Tetragonal NaLaYAg from first principles

This crystal was derived from CaLaYAg (P4mm) by replacing Ca by Na.

How was it computed?
We optimised the atoms and lattice with plane-wave PBEsol, keeping the symmetry. For comparison we relaxed it with the machine-learned potential PET-OMat-S.

Computing times, on virtual CPUs of a shared AMD EPYC server
Method | k-points | One run
PBEsol | 10×10×4 | 34 s on 1 CPU
r2SCAN | 10×10×4 | 54 s on 1 CPU
HSE06 | 8×8×3 | 62 s on 2 CPUs
PET-OMat-S | n/a | under 1 s on 1 CPU
One run is the wall time to compute the 4-atom cell from scratch, at fixed geometry with those k-points, plus any analysis of its bands, orbitals and charges, which differs between methods.

The plasma energy is the unscreened one, from the bands' slopes on the Fermi surface, which was sampled on a fine grid of its own, and not on the k-mesh. It is not the plasmon's energy, which is shifted by transitions between bands. Among metals that have been measured, Drude fits to optical data mostly come within 10% of such values for simple and noble metals. They are up to about 40% lower for transition metals and their compounds, and lower still for strongly correlated ones. The mean over directions is a root mean square. The resistivity is only the part that phonons cause in a perfect, ordered crystal, by the Boltzmann equation with harmonic phonons and no thermal expansion. In tests, half of 74 compounds measured 1.1 to 2 times r2SCAN's value, or 1.2 to 2.1 times PBEsol's, in part from their defects. A quarter measured more, carbides often several times as much, and a few about a third less than was computed. With a mean free path under about 3 nm a real metal's resistivity begins to saturate. That is left out, and may be why PBEsol puts titanium's and vanadium's about 25% high. Vanadium's is 60% high in r2SCAN, which makes its coupling too strong. The mean over directions is the inverse of the mean conductivity, and is near a polycrystal's value.

Where are the atoms?
The crystal is tetragonal, P4mm (No. 99), with a = 3.621 Å, c = 8.711 Å. Its sites are Na 1a (0, 0, 0.001); Y 1a (0, 0, 0.608); Ag 1b (1/2, 1/2, 0.792); La 1b (1/2, 1/2, 0.320).

What is known of its stability?
At 0 K, PBEsol finds no imaginary vibration in a supercell of 128 atoms.

What does the calculation predict?
Method | Formation energy (eV/atom) | Volume per atom (Å³) | Resistivity from phonons at 300 K (mean over directions), in μΩ cm | Drude plasma energy (mean over directions), in eV
PBEsol | 0.006 | 28.55 | 122.0 | 2.83
PET-OMat-S | −0.036 | 30.40 | n/a | n/a

It has no band gap in PBEsol, and the states at the Fermi level are mainly La d and Y d. It has none in HSE06 either.